Crystal record: ZrTiNSe (R3m)

This crystal was modelled from ZrTiCSe (R3m) by replacing C by N.

We optimised the atoms and lattice with plane-wave PBEsol in our DFT code, keeping the symmetry. For comparison we relaxed it with the machine-learned potential PET-OMat-S.

Computing times, on virtual CPUs of a shared AMD EPYC server
Method | k-points | One run
PBEsol (our DFT code) | 13×13×13 | 43 s on 1 CPU
r2SCAN (our DFT code) | 13×13×13 | 67 s on 1 CPU
rMS-RPBEl (VASP) | 13×13×13 | not given
HSE06 (our DFT code) | 11×11×11 | 1.9 min on 6 CPUs
RPA@r2SCAN (VASP) | n/a | not given
PET-OMat-S | n/a | under 1 s on 1 CPU
PBEsol+DMFT (w2dynamics) | 14×14×14 | not given
One run is the wall time to compute the 4-atom cell from scratch, at fixed geometry with those k-points, plus any analysis of its bands, orbitals and charges, which differs between methods. The RPA's time for a cell covers about twenty starts of its program, on the primitive cell and several k-meshes, which count as one run. DMFT's k-points and times are for primitive cells, which can have fewer atoms, and one run covers its bands and all the iterations of its loop.

The plasma energy is the unscreened one, from the bands' slopes on the Fermi surface, which was sampled on a fine grid of its own, and not on the k-mesh. It is not the plasmon's energy, which is shifted by transitions between bands. Among metals that have been measured, Drude fits to optical data mostly come within 10% of such values for simple and noble metals. They are up to about 40% lower for transition metals and their compounds, and lower still for strongly correlated ones. The mean over directions is a root mean square. The resistivity is only the part that phonons cause in a perfect, ordered crystal, by the Boltzmann equation with harmonic phonons and no thermal expansion. In tests, half of 74 compounds measured 1.1 to 2 times r2SCAN's value, or 1.2 to 2.1 times PBEsol's, in part from their defects. A quarter measured more, carbides often several times as much, and a few about a third less than was computed. The mean over directions is the inverse of the mean conductivity, and is near a polycrystal's value.

The crystal is trigonal (R3m). Its primitive cell in fractional coordinates:
a, b, c = 3.299, 3.299, 6.291 Å; α, β, γ = 90°, 105.2°, 120°
N 0.8095 0.4048 0.2143
Ti 0.5832 0.7916 0.3749
Se 0.4513 0.2256 0.6769
Zr 0.0039 0.002 0.0059

Method | Formation energy (eV/atom) | Volume per atom (Å³) | Resistivity from phonons at 300 K (mean over directions), in μΩ cm | Drude plasma energy (mean over directions), in eV
PBEsol | −1.536 | 14.13 | 30.2 | 4.45
PET-OMat-S | −1.420 | 14.68 | n/a | n/a

It has no band gap in PBEsol, and the states at the Fermi level are mainly Ti d and Zr d. It has none in HSE06 either. r2SCAN in our DFT code disagrees on the resistivity from phonons at 300 K (mean over directions), giving 38.7 μΩ cm. Dynamical mean-field theory (PBEsol+DMFT in w2dynamics; U = 4.6 eV and J = 0.57 eV on Ti d; a static U of 6 eV on N p and 3 eV on Se p) describes the paramagnet at 600 K. Such results depend on U and J, and some true Mott insulators stay metals. The paramagnet is a Fermi liquid. It has a mass enhancement of 1.2 and no large unscreened d moment.

At 0 K, PBEsol finds no imaginary vibration in a supercell of 500 atoms. The RPA's numerical error is about 5 meV per atom in a crystal with a clear gap and 15 in one without, or at times three times that, so it doesn't resolve smaller differences. In RPA@r2SCAN (VASP), at the PBEsol geometry and so with some strain energy, this crystal's formation energy from the elements is −1.479 eV/atom.